Relaxed structures: UPb

In UPb, every Pb atom was replaced by Cd, In or Sn. Each began in the structure of UPb, and the atoms and the lattice relaxed within its symmetry.

UPb (P4/mmm), spin-polarized, unstable to distortion according to a learned potential, relaxed in PBEsol (our DFT code):
{"group": "P4/mmm", "cell": {"a": 3.192, "c": 4.937}, "sites": [["Pb", "1a", 0, 0, 0], ["U", "1d", 0.5, 0.5, 0.5]]}

UCd (P4/mmm), spin-polarized, unstable to distortion according to a learned potential, relaxed in r2SCAN (VASP):
{"group": "P4/mmm", "cell": {"a": 2.828, "c": 5.401}, "sites": [["Cd", "1a", 0, 0, 0], ["U", "1d", 0.5, 0.5, 0.5]]}

UCd (P4/mmm), spin-polarized, unstable to distortion according to a learned potential, relaxed in HSE06 (our DFT code) (doubtful):
{"group": "P4/mmm", "cell": {"a": 2.968, "c": 5.255}, "sites": [["Cd", "1a", 0, 0, 0], ["U", "1d", 0.5, 0.5, 0.5]]}

UIn (P4/mmm), spin-polarized, unstable to distortion according to a learned potential, relaxed in r2SCAN (VASP):
{"group": "P4/mmm", "cell": {"a": 2.911, "c": 5.344}, "sites": [["In", "1a", 0, 0, 0], ["U", "1d", 0.5, 0.5, 0.5]]}

UIn (P4/mmm), spin-polarized, unstable to distortion according to a learned potential, relaxed in HSE06 (our DFT code) (doubtful):
{"group": "P4/mmm", "cell": {"a": 3.084, "c": 5.123}, "sites": [["In", "1a", 0, 0, 0], ["U", "1d", 0.5, 0.5, 0.5]]}
